Relaxed structures: LuAgSn

In LuAgSn, one Sn atom in 9 (next to 3 Ag and 6 Lu) was replaced by Ga, Sb or Bi. All runs used one cell of 27 atoms, in which the atoms and the lattice relaxed.

LuAgSn (P31m), relaxed in r2SCAN:
{"group": "P31m", "cell": {"a": 7.278, "c": 4.417}, "sites": [["Ag", "3c", 0, 0.7532, 0.5008], ["Lu", "3c", 0, 0.4306, 0.9994], ["Sn", "1a", 0, 0, 0.0008], ["Sn", "2b", "1/3", "2/3", 0.4993]]}

LuAgSn (P31m), relaxed in PBEsol:
{"group": "P31m", "cell": {"a": 7.185, "c": 4.392}, "sites": [["Ag", "3c", 0, 0.7544, 0.5009], ["Lu", "3c", 0, 0.4325, 0.9993], ["Sn", "1a", 0, 0, 0.001], ["Sn", "2b", "1/3", "2/3", 0.4992]]}

LuAgSn (P31m), relaxed in HSE06:
{"group": "P31m", "cell": {"a": 7.312, "c": 4.441}, "sites": [["Ag", "3c", 0, 0.7538, 0.5005], ["Lu", "3c", 0, 0.4307, 0.9996], ["Sn", "1a", 0, 0, 0.0006], ["Sn", "2b", "1/3", "2/3", 0.4995]]}

LuAgSn (P31m), relaxed in HISS:
{"group": "P31m", "cell": {"a": 7.301, "c": 4.433}, "sites": [["Ag", "3c", 0, 0.7541, 0.5004], ["Lu", "3c", 0, 0.4306, 0.9996], ["Sn", "1a", 0, 0, 0.0005], ["Sn", "2b", "1/3", "2/3", 0.4996]]}

Ga substituting for Sn (next to 3 Ag and 6 Lu) in LuAgSn (P31m), 1 in 9, relaxed in r2SCAN:
{"group": "R3", "cell": {"a": 12.589, "c": 13.131}, "sites": [["Ag", "9b", 0.0755, 0.8366, 0.4996], ["Ag", "9b", 0.0802, 0.8299, 0.8343], ["Ag", "9b", 0.0816, 0.582, 0.8326], ["Ga", "3a", 0, 0, 0.4992], ["Lu", "9b", 0.1842, 0.0441, 0.6612], ["Lu", "9b", 0.186, 0.0453, 0.3383], ["Lu", "9b", 0.1906, 0.4757, 0.6675], ["Sn", "3a", 0, 0, 0.1674], ["Sn", "3a", 0, 0, 0.8336], ["Sn", "9b", 0.0022, 0.6682, 0.3333], ["Sn", "9b", 0.003, 0.3361, 0.5]]}

Ga substituting for Sn (next to 3 Ag and 6 Lu) in LuAgSn (P31m), 1 in 9, relaxed in PBEsol:
{"group": "R3", "cell": {"a": 12.427, "c": 13.065}, "sites": [["Ag", "9b", 0.0757, 0.8354, 0.4995], ["Ag", "9b", 0.0796, 0.8288, 0.8345], ["Ag", "9b", 0.0812, 0.5825, 0.8322], ["Ga", "3a", 0, 0, 0.4992], ["Lu", "9b", 0.1838, 0.0428, 0.6617], ["Lu", "9b", 0.1858, 0.0443, 0.3379], ["Lu", "9b", 0.1903, 0.4763, 0.6676], ["Sn", "3a", 0, 0, 0.1676], ["Sn", "3a", 0, 0, 0.8337], ["Sn", "9b", 0.0027, 0.6685, 0.3331], ["Sn", "9b", 0.0031, 0.3363, 0.5001]]}

Ga substituting for Sn (next to 3 Ag and 6 Lu) in LuAgSn (P31m), 1 in 9, relaxed in HSE06:
{"group": "R3", "cell": {"a": 12.651, "c": 13.208}, "sites": [["Ag", "9b", 0.0764, 0.8357, 0.1661], ["Ag", "9b", 0.0799, 0.8295, 0.5009], ["Ag", "9b", 0.0817, 0.5828, 0.4995], ["Ga", "3a", 0, 0, 0.1661], ["Lu", "9b", 0.1846, 0.0441, 0.3282], ["Lu", "9b", 0.1861, 0.0452, 0.0047], ["Lu", "9b", 0.1904, 0.4759, 0.3339], ["Sn", "3a", 0, 0, 0.5002], ["Sn", "3a", 0, 0, 0.8339], ["Sn", "9b", 0.0001, 0.3308, 0.5], ["Sn", "9b", 0.002, 0.6679, 0]]}

Sb substituting for Sn (next to 3 Ag and 6 Lu) in LuAgSn (P31m), 1 in 9, relaxed in r2SCAN:
{"group": "R3", "cell": {"a": 12.554, "c": 13.353}, "sites": [["Ag", "9b", 0.0768, 0.5822, 0.8339], ["Ag", "9b", 0.0812, 0.83, 0.8333], ["Ag", "9b", 0.0815, 0.5832, 0.1658], ["Lu", "9b", 0.1883, 0.477, 0.6662], ["Lu", "9b", 0.1885, 0.4752, 0.0009], ["Lu", "9b", 0.1891, 0.0451, 0.6664], ["Sb", "3a", 0, 0, 0.1674], ["Sn", "3a", 0, 0, 0.4992], ["Sn", "3a", 0, 0, 0.8336], ["Sn", "9b", 0.0002, 0.3345, 0.5001], ["Sn", "9b", 0.0015, 0.6677, 0.6666]]}

Sb substituting for Sn (next to 3 Ag and 6 Lu) in LuAgSn (P31m), 1 in 9, relaxed in PBEsol:
{"group": "R3", "cell": {"a": 12.396, "c": 13.268}, "sites": [["Ag", "9b", 0.0779, 0.5834, 0.1672], ["Ag", "9b", 0.081, 0.8293, 0.1668], ["Ag", "9b", 0.0812, 0.5838, 0.4992], ["Lu", "9b", 0.188, 0.4778, 0.9996], ["Lu", "9b", 0.1882, 0.476, 0.334], ["Lu", "9b", 0.1886, 0.478, 0.6664], ["Sb", "3a", 0, 0, 0.5006], ["Sn", "3a", 0, 0, 0.1667], ["Sn", "3a", 0, 0, 0.8327], ["Sn", "9b", 0.0001, 0.3344, 0.8333], ["Sn", "9b", 0.0014, 0.6678, 0]]}

Sb substituting for Sn (next to 3 Ag and 6 Lu) in LuAgSn (P31m), 1 in 9, relaxed in HSE06:
{"group": "R3", "cell": {"a": 12.605, "c": 13.432}, "sites": [["Ag", "9b", 0.0773, 0.583, 0.1673], ["Ag", "9b", 0.0811, 0.8296, 0.1665], ["Ag", "9b", 0.0812, 0.5835, 0.4991], ["Lu", "9b", 0.1881, 0.4771, 0.9995], ["Lu", "9b", 0.1885, 0.4754, 0.3343], ["Lu", "9b", 0.1891, 0.0449, 0.9999], ["Sb", "3a", 0, 0, 0.5007], ["Sn", "3a", 0, 0, 0.1671], ["Sn", "3a", 0, 0, 0.8327], ["Sn", "9b", 0.001, 0.3334, 0.1668], ["Sn", "9b", 0.0016, 0.6676, 0.9998]]}

Bi substituting for Sn (next to 3 Ag and 6 Lu) in LuAgSn (P31m), 1 in 9, relaxed in r2SCAN:
{"group": "R3", "cell": {"a": 12.586, "c": 13.39}, "sites": [["Ag", "9b", 0.0704, 0.579, 0.8338], ["Ag", "9b", 0.0804, 0.8296, 0.8343], ["Ag", "9b", 0.0813, 0.5819, 0.165], ["Bi", "3a", 0, 0, 0.1679], ["Lu", "9b", 0.1876, 0.4756, 0.6647], ["Lu", "9b", 0.1877, 0.4728, 0.0026], ["Lu", "9b", 0.1885, 0.0439, 0.6662], ["Sn", "3a", 0, 0, 0.4988], ["Sn", "3a", 0, 0, 0.8335], ["Sn", "9b", 0.0001, 0.3356, 0.5], ["Sn", "9b", 0.001, 0.6648, 0.3333]]}

Bi substituting for Sn (next to 3 Ag and 6 Lu) in LuAgSn (P31m), 1 in 9, relaxed in PBEsol:
{"group": "R3", "cell": {"a": 12.426, "c": 13.307}, "sites": [["Ag", "9b", 0.0716, 0.5802, 0.167], ["Ag", "9b", 0.0801, 0.8287, 0.1677], ["Ag", "9b", 0.0809, 0.5825, 0.4986], ["Bi", "3a", 0, 0, 0.5011], ["Lu", "9b", 0.1871, 0.4737, 0.3358], ["Lu", "9b", 0.1873, 0.4763, 0.998], ["Lu", "9b", 0.188, 0.0428, 0.9995], ["Sn", "3a", 0, 0, 0.1666], ["Sn", "3a", 0, 0, 0.8323], ["Sn", "9b", 0.0001, 0.3355, 0.8333], ["Sn", "9b", 0.0013, 0.6653, 0.6667]]}

Bi substituting for Sn (next to 3 Ag and 6 Lu) in LuAgSn (P31m), 1 in 9, relaxed in HSE06:
{"group": "R3", "cell": {"a": 12.635, "c": 13.47}, "sites": [["Ag", "9b", 0.0714, 0.5801, 0.1672], ["Ag", "9b", 0.0804, 0.8291, 0.1672], ["Ag", "9b", 0.081, 0.5824, 0.4987], ["Bi", "3a", 0, 0, 0.501], ["Lu", "9b", 0.1875, 0.4757, 0.998], ["Lu", "9b", 0.1875, 0.4734, 0.3359], ["Lu", "9b", 0.1885, 0.044, 0.9997], ["Sn", "3a", 0, 0, 0.1669], ["Sn", "3a", 0, 0, 0.8323], ["Sn", "9b", 0.0006, 0.6651, 0.6666], ["Sn", "9b", 0.002, 0.3334, 0.1667]]}

Bi substituting for Sn (next to 3 Ag and 6 Lu) in LuAgSn (P31m), 1 in 9, relaxed in HISS:
{"group": "R3", "cell": {"a": 12.615, "c": 13.448}, "sites": [["Ag", "9b", 0.0714, 0.5803, 0.8339], ["Ag", "9b", 0.0804, 0.8289, 0.8339], ["Ag", "9b", 0.0808, 0.5825, 0.1653], ["Bi", "3a", 0, 0, 0.1676], ["Lu", "9b", 0.1873, 0.4757, 0.6646], ["Lu", "9b", 0.1874, 0.4735, 0.0025], ["Lu", "9b", 0.1884, 0.0438, 0.6664], ["Sn", "3a", 0, 0, 0.4989], ["Sn", "3a", 0, 0, 0.8337], ["Sn", "9b", 0.0006, 0.665, 0.3332], ["Sn", "9b", 0.0019, 0.3335, 0.8334]]}
